Relaxed structures: RuCo5

Biaxial strain was applied to RuCo5 in the (100) plane. Positive strain is tensile. Indices refer to the conventional cell of the ordered crystal (Amm2). On the hexagonal axes of the simpler crystal in which Co and Ru aren't told apart, (100) is of the type {0001}. The atoms and the rest of the lattice relaxed, so that the only stress is the imposed one.

RuCo5 (Amm2), spin-polarized, relaxed in PBEsol (VASP):
{"group": "Amm2", "cell": {"a": 3.993, "b": 2.509, "c": 12.96}, "sites": [["Co", "2a", 0, 0, 0.2257], ["Co", "2a", 0, 0, 0.5527], ["Co", "2a", 0, 0, 0.8893], ["Co", "2b", 0.5, 0, 0.4405], ["Co", "2b", 0.5, 0, 0.7809], ["Ru", "2b", 0.5, 0, 0.1109]]}

RuCo5 (Amm2), -3% biaxial strain in the (100) plane, spin-polarized, relaxed in PBEsol (VASP):
{"group": "Amm2", "cell": {"a": 4.064, "b": 2.433, "c": 12.571}, "sites": [["Co", "2a", 0, 0, 0.2249], ["Co", "2a", 0, 0, 0.5532], ["Co", "2a", 0, 0, 0.8892], ["Co", "2b", 0.5, 0, 0.4403], ["Co", "2b", 0.5, 0, 0.7814], ["Ru", "2b", 0.5, 0, 0.111]]}

RuCo5 (Amm2), -1.5% biaxial strain in the (100) plane, spin-polarized, relaxed in PBEsol (VASP):
{"group": "Amm2", "cell": {"a": 4.028, "b": 2.471, "c": 12.765}, "sites": [["Co", "2a", 0, 0, 0.2253], ["Co", "2a", 0, 0, 0.5529], ["Co", "2a", 0, 0, 0.8893], ["Co", "2b", 0.5, 0, 0.4404], ["Co", "2b", 0.5, 0, 0.7811], ["Ru", "2b", 0.5, 0, 0.111]]}

RuCo5 (Amm2), +1.5% biaxial strain in the (100) plane, spin-polarized, relaxed in PBEsol (VASP):
{"group": "Amm2", "cell": {"a": 3.957, "b": 2.546, "c": 13.154}, "sites": [["Co", "2a", 0, 0, 0.2261], ["Co", "2a", 0, 0, 0.5523], ["Co", "2a", 0, 0, 0.8894], ["Co", "2b", 0.5, 0, 0.4405], ["Co", "2b", 0.5, 0, 0.7807], ["Ru", "2b", 0.5, 0, 0.1109]]}

RuCo5 (Amm2), +3% biaxial strain in the (100) plane, spin-polarized, relaxed in PBEsol (VASP):
{"group": "Amm2", "cell": {"a": 3.92, "b": 2.584, "c": 13.348}, "sites": [["Co", "2a", 0, 0, 0.1106], ["Co", "2a", 0, 0, 0.4481], ["Co", "2a", 0, 0, 0.7733], ["Co", "2b", 0.5, 0, 0.2194], ["Co", "2b", 0.5, 0, 0.5594], ["Ru", "2b", 0.5, 0, 0.8891]]}

RuCo5 (Amm2), +3% biaxial strain in the (100) plane, other dimensions held, spin-polarized, relaxed in PBEsol (VASP):
{"group": "Amm2", "cell": {"a": 3.993, "b": 2.584, "c": 13.348}, "sites": [["Co", "2a", 0, 0, 0.1106], ["Co", "2a", 0, 0, 0.4474], ["Co", "2a", 0, 0, 0.7739], ["Co", "2b", 0.5, 0, 0.2194], ["Co", "2b", 0.5, 0, 0.5595], ["Ru", "2b", 0.5, 0, 0.8892]]}
